Relaxed structures: Ba3Sc2Bi4

One point defect at a time was put into Ba3Sc2Bi4: Ba vacancy (3-fold site); Sc-on-Bi antisite (3-fold site); Bi vacancy (6-fold site). The perfect cell has 27 atoms. Its lattice was held, and the atoms relaxed.

A neutral Ba vacancy (3-fold site) in Ba3Sc2Bi4 (C2/m), 27-atom cell, relaxed in r2SCAN:
26
Lattice="-5.7198 0 9.1698 7.9067 -7.4365 -0.0498 7.9067 7.4365 -0.0498" pbc="T T T"
Ba 7.863 -2.516 0
Ba 7.863 2.516 0
Bi 2.368 -2.356 0.746
Bi 10.191 0 0.728
Bi 2.368 2.356 0.746
Ba 4.265 -4.89 2.374
Ba 4.265 4.89 2.374
Sc 8.756 0 3.173
Sc 1.04 -2.344 3.27
Sc 1.04 2.344 3.27
Bi 7.311 -2.613 3.629
Bi 7.311 2.613 3.629
Bi -0.766 0 3.792
Bi 10.851 0 5.313
Bi 2.927 -2.464 5.547
Bi 2.927 2.464 5.547
Sc 9.235 -2.485 5.828
Sc 9.235 2.485 5.828
Sc 1.255 0 6
Ba 5.712 0 6.467
Ba 5.806 -4.956 6.554
Ba 5.806 4.956 6.554
Bi 7.709 -2.468 8.208
Bi 7.709 2.468 8.208
Bi -0.271 0 8.511
Ba 10.007 0 9.056

A neutral Ba vacancy (3-fold site) in Ba3Sc2Bi4 (C2/m), 27-atom cell, relaxed in PBEsol:
26
Lattice="-5.4353 0 8.9632 7.6098 -7.3934 0.0114 7.6098 7.3934 0.0114" pbc="T T T"
Ba 7.575 -2.552 0.062
Ba 7.575 2.552 0.062
Bi 2.399 -2.281 0.701
Bi 9.811 0 0.703
Bi 2.399 2.281 0.701
Ba 4.051 -4.887 2.439
Ba 4.051 4.887 2.439
Sc 8.389 0 3.137
Sc 1.041 -2.273 3.208
Sc 1.041 2.273 3.208
Bi 7.054 -2.634 3.604
Bi 7.054 2.634 3.604
Bi -0.768 0 3.782
Bi 10.517 0 5.243
Bi 2.894 -2.439 5.472
Bi 2.894 2.439 5.472
Sc 8.949 -2.464 5.801
Sc 8.949 2.464 5.801
Sc 1.248 0 6.012
Ba 5.584 0 6.313
Ba 5.688 -4.915 6.403
Ba 5.688 4.915 6.403
Bi 7.421 -2.439 8.162
Bi 7.421 2.439 8.162
Bi -0.317 0 8.546
Ba 9.701 0 8.953

A neutral Sc-on-Bi antisite (3-fold site) in Ba3Sc2Bi4 (C2/m), 27-atom cell, spin-polarized, relaxed in r2SCAN:
27
Lattice="-5.7198 0 9.1698 7.9067 -7.4365 -0.0498 7.9067 7.4365 -0.0498" pbc="T T T"
Ba 7.989 -2.479 -0.012
Bi 2.288 -2.479 0.712
Bi 10.12 0.028 0.909
Bi 2.213 2.45 0.959
Ba 4.271 4.958 2.239
Ba 4.263 -5.015 2.331
Ba 4.263 0.057 2.331
Sc 1.019 -2.479 3.211
Sc 8.619 -0.194 3.367
Sc 0.712 2.673 3.417
Bi -0.668 -0.065 3.702
Bi 7.238 2.544 3.652
Sc 6.654 -2.479 4.68
Bi 3.308 -2.479 5.258
Bi 10.97 0.072 5.282
Bi 3.063 2.407 5.332
Sc 9.523 -2.479 5.623
Sc 9.331 2.511 5.739
Sc 1.424 -0.033 5.789
Ba 5.865 4.958 6.573
Ba 5.654 -5.342 6.84
Ba 5.654 0.384 6.84
Bi 7.532 -2.479 7.676
Bi -0.003 -0.095 8.223
Bi 7.904 2.573 8.173
Ba 10.007 -0.03 9.043
Ba 2.1 2.509 9.093

A neutral Sc-on-Bi antisite (3-fold site) in Ba3Sc2Bi4 (C2/m), 27-atom cell, spin-polarized, relaxed in PBEsol (doubtful):
27
Lattice="-5.4353 0 8.9632 7.6098 -7.3934 0.0114 7.6098 7.3934 0.0114" pbc="T T T"
Bi 2.193 -2.464 0.699
Bi 9.824 0.072 0.914
Bi 2.214 2.393 0.902
Ba 4.083 -4.947 2.387
Ba 4.083 0.018 2.387
Ba 4.123 4.929 2.356
Sc 0.911 -2.464 3.183
Sc 8.346 -4.641 3.335
Sc 8.346 -0.288 3.335
Bi -0.645 0.029 3.616
Bi 6.964 2.435 3.627
Sc 6.318 -2.464 4.767
Bi 3.202 -2.464 5.173
Bi 10.637 0.048 5.24
Bi 3.027 2.417 5.229
Sc 9.178 -2.464 5.611
Sc 1.419 -0.017 5.698
Sc 9.029 2.482 5.709
Ba 5.71 4.929 6.471
Ba 5.58 -5.373 6.659
Ba 5.58 0.444 6.659
Bi 7.188 -2.464 7.695
Bi 0.057 -4.778 8.156
Bi 0.057 -0.151 8.156
Ba 2.412 -2.464 8.882
Ba 9.66 -0.033 8.966
Ba 2.05 2.498 8.955

A neutral Bi vacancy (6-fold site) in Ba3Sc2Bi4 (C2/m), 27-atom cell, spin-polarized, relaxed in r2SCAN:
26
Lattice="-5.7198 0 9.1698 7.9067 -7.4365 -0.0498 7.9067 7.4365 -0.0498" pbc="T T T"
Ba 7.836 -2.479 -0.026
Bi 10.289 -0.111 0.782
Bi 2.383 2.59 0.832
Bi 2.24 -2.479 0.852
Ba 4.257 -4.984 2.37
Ba 4.257 0.026 2.37
Ba 4.21 4.958 2.659
Sc 0.852 -2.479 3.297
Sc 8.81 -0.128 3.266
Sc 0.903 2.607 3.316
Bi 7.154 2.447 3.611
Bi -0.752 0.032 3.66
Bi 6.945 -2.479 3.776
Bi 2.903 -2.479 5.433
Bi 10.946 0.057 5.424
Sc 9.408 -2.479 5.489
Bi 3.039 2.422 5.473
Sc 1.302 0.037 5.809
Sc 9.209 2.442 5.759
Ba 5.739 -4.977 6.604
Ba 5.739 0.02 6.604
Ba 5.838 4.958 6.736
Bi -0.138 0.078 8.244
Bi 7.769 2.401 8.194
Ba 2.264 -7.361 9.113
Ba 2.264 2.403 9.113

A neutral Bi vacancy (6-fold site) in Ba3Sc2Bi4 (C2/m), 27-atom cell, spin-polarized, relaxed in PBEsol:
26
Lattice="-5.4353 0 8.9632 7.6098 -7.3934 0.0114 7.6098 7.3934 0.0114" pbc="T T T"
Ba 7.552 -2.464 0.04
Bi 2.168 -2.464 0.796
Bi 9.947 -0.089 0.819
Bi 2.337 2.554 0.808
Ba 4.077 -4.929 2.438
Ba 4.077 0 2.438
Ba 4.088 4.929 2.614
Sc 0.826 -2.464 3.253
Sc 8.479 -0.073 3.274
Sc 0.869 2.538 3.263
Bi -0.767 0.028 3.616
Bi 6.842 2.436 3.627
Bi 6.735 -2.464 3.756
Bi 2.924 -2.464 5.337
Bi 10.607 0.037 5.389
Bi 2.997 2.428 5.377
Sc 9.097 -2.464 5.535
Sc 1.317 0.02 5.721
Sc 8.926 2.444 5.733
Ba 5.633 -4.951 6.484
Ba 5.633 0.022 6.484
Ba 5.689 4.929 6.561
Bi -0.114 0.039 8.146
Bi 7.495 2.425 8.158
Ba 2.213 -7.317 8.972
Ba 2.213 2.389 8.972
